Crystal record: Lu3InC6N12 (R3)

This crystal was modelled from Sc2C3N6 (R-3c) by replacing Sc by Lu, then replacing 25% of the Lu by In in an ordered pattern.

The DFT code relaxed the cell in r2SCAN, with the DFT code's soft PAW datasets, plane waves to 500 eV, Gaussian smearing of 0.02 eV. A copy was also relaxed with the hybrid HSE06 and PBEsol.

Computing times, on virtual CPUs of a shared AMD EPYC server
Method | k-points | One run
r2SCAN | 4×4×4 | 81 s on 1 CPU
PBEsol | 4×4×4 | 57 s on 1 CPU
r2SCAN+SOC | 4×4×4 | 96 s on 2 CPUs
HSE06 | 3×3×3 | 78 s on 2 CPUs
One run is the wall time to compute the 22-atom cell from scratch, at fixed geometry with those k-points, plus any analysis of its bands, orbitals and charges, which differs between methods. Semilocal runs correct the energies, forces and stresses of HSE06 for a coarse k-mesh, and a single run's time leaves them out.

The formation energy's elemental references include diamond-cubic C. The HSE06 k-mesh is coarse, which can put its gap about 0.05 eV off.

data_Lu3InC6N12
_symmetry_space_group_name_H-M 'R3'
_symmetry_Int_Tables_number 146
_cell_length_a 6.228
_cell_length_b 6.228
_cell_length_c 29.327
_cell_angle_alpha 90
_cell_angle_beta 90
_cell_angle_gamma 120
loop_
_atom_site_label
_atom_site_fract_x
_atom_site_fract_y
_atom_site_fract_z
C1 0.2982 0.0085 0.2508
C2 0.663 0.0274 0.0827
N1 0.3306 0.0777 0.2112
N2 0.3359 0.2684 0.1224
N3 0.0631 0.3229 0.2903
N4 0.0006 0.598 0.0428
In1 0 0 0.3361
Lu1 0 0 0.6639
Lu2 0 0 0.1645
Lu3 0 0 0.8351

Property | r2SCAN | HSE06 | PBEsol
Band gap (eV) | 3.77 | 4.63 | 3.26
Formation energy (eV/atom) | −0.727 | −0.612 | −0.603
Volume per atom (Å³) | 14.93 | 15.12 | 14.85
Mean static permittivity | 8.6 | n/a | 9.1
Bulk modulus (GPa) | n/a | 84 | 83

In r2SCAN the valence edge is mainly N p.

At 0 K, r2SCAN finds no imaginary vibration at the zone centre. Its r2SCAN energy of mixing from Lu2C3N6 and In2C3N6 in the R-3c structure is +5 meV/atom.